Relaxed structures: Y3Ge2

Films of Y3Ge2 with (101) faces were cut to different thicknesses. Each has the bulk's composition, and bare surfaces. The in-plane lattice was held at the bulk's, and all atoms relaxed.

The (101) surface of Y3Ge2 (P4/mbm), 3.7 Å film, relaxed in r2SCAN:
10
Lattice="7.5863 0 0 0 8.7 0 0 0 16.0931" pbc="T T F"
Y 5.392 6.501 6.69
Ge 0.875 2.441 6.931
Y 3.719 3.416 6.883
Y 2.41 0.169 7.848
Ge 6.57 4.034 7.877
Y 6.203 1.084 8.246
Ge 2.777 5.919 8.216
Y 7.512 6.537 9.21
Ge 4.668 7.512 9.162
Y 1.598 3.452 9.403

The (101) surface of Y3Ge2 (P4/mbm), 3.7 Å film, relaxed in PBEsol:
10
Lattice="7.5108 0 0 0 8.6004 0 0 0 16.0931" pbc="T T F"
Y 5.341 6.435 6.722
Ge 0.857 2.408 6.918
Y 3.703 3.349 6.865
Y 2.386 0.147 7.81
Ge 6.49 4.014 7.931
Ge 2.734 5.825 8.162
Y 6.142 1.092 8.283
Y 7.458 6.49 9.228
Ge 4.612 7.431 9.176
Y 1.586 3.404 9.371

The (101) surface of Y3Ge2 (P4/mbm), 5.5 Å film, relaxed in r2SCAN:
15
Lattice="7.5863 0 0 0 8.7 0 0 0 17.9226" pbc="T T F"
Y 5.191 6.688 6.735
Ge 0.886 2.551 6.909
Y 3.644 3.406 6.868
Ge 6.564 4.171 7.41
Y 2.425 0.27 7.899
Y 6.201 1.199 8.208
Ge 2.884 5.91 8.348
Y 0 6.635 8.961
Ge 4.702 7.361 9.574
Y 1.385 3.372 9.715
Y 5.162 4.301 10.023
Ge 1.022 0.4 10.513
Ge 6.7 2.02 11.014
Y 3.942 1.164 11.054
Y 2.395 6.582 11.188

The (101) surface of Y3Ge2 (P4/mbm), 5.5 Å film, relaxed in PBEsol:
15
Lattice="7.5108 0 0 0 8.6004 0 0 0 17.9226" pbc="T T F"
Y 5.134 6.541 6.771
Ge 0.889 2.426 6.908
Y 3.641 3.348 6.919
Ge 6.545 4.074 7.482
Y 2.444 0.234 7.93
Y 6.161 1.144 8.255
Ge 2.836 5.816 8.352
Y 0 6.559 8.961
Ge 4.675 7.303 9.571
Y 1.35 3.374 9.667
Y 5.067 4.285 9.993
Ge 0.966 0.444 10.44
Y 3.87 1.171 11.004
Ge 6.622 2.092 11.015
Y 2.377 6.578 11.152

The (101) surface of Y3Ge2 (P4/mbm), 7.3 Å film, relaxed in r2SCAN:
20
Lattice="7.5863 0 0 0 8.7 0 0 0 19.7521" pbc="T T F"
Y 5.223 6.728 6.668
Ge 0.889 2.644 6.89
Y 3.626 3.48 6.907
Ge 6.494 4.138 7.404
Y 2.383 0.322 7.826
Y 6.277 1.187 8.289
Ge 2.969 5.948 8.408
Y 0.159 6.502 8.733
Ge 4.761 7.538 9.403
Y 1.357 3.388 9.729
Y 5.15 4.5 10.023
Ge 0.968 0.35 10.349
Y 3.953 1.386 11.019
Ge 6.762 1.94 11.344
Y 2.484 6.701 11.463
Y 6.176 7.566 11.926
Ge 2.701 3.75 12.348
Y 7.419 4.408 12.845
Ge 4.682 5.244 12.862
Y 1.43 1.16 13.084

The (101) surface of Y3Ge2 (P4/mbm), 7.3 Å film, relaxed in PBEsol:
20
Lattice="7.5108 0 0 0 8.6004 0 0 0 19.7521" pbc="T T F"
Y 5.141 6.522 6.722
Ge 0.875 2.458 6.945
Y 3.605 3.39 6.958
Ge 6.47 4.035 7.457
Y 2.421 0.242 7.889
Y 6.215 1.131 8.344
Ge 2.904 5.803 8.425
Y 0.128 6.456 8.795
Ge 4.711 7.433 9.411
Y 1.329 3.381 9.729
Y 5.084 4.417 10.023
Ge 0.955 0.365 10.341
Y 3.883 1.342 10.958
Ge 6.659 1.995 11.327
Y 2.46 6.667 11.408
Y 6.176 7.556 11.863
Ge 2.715 3.763 12.295
Y 7.361 4.408 12.794
Ge 4.63 5.34 12.807
Y 1.385 1.276 13.03
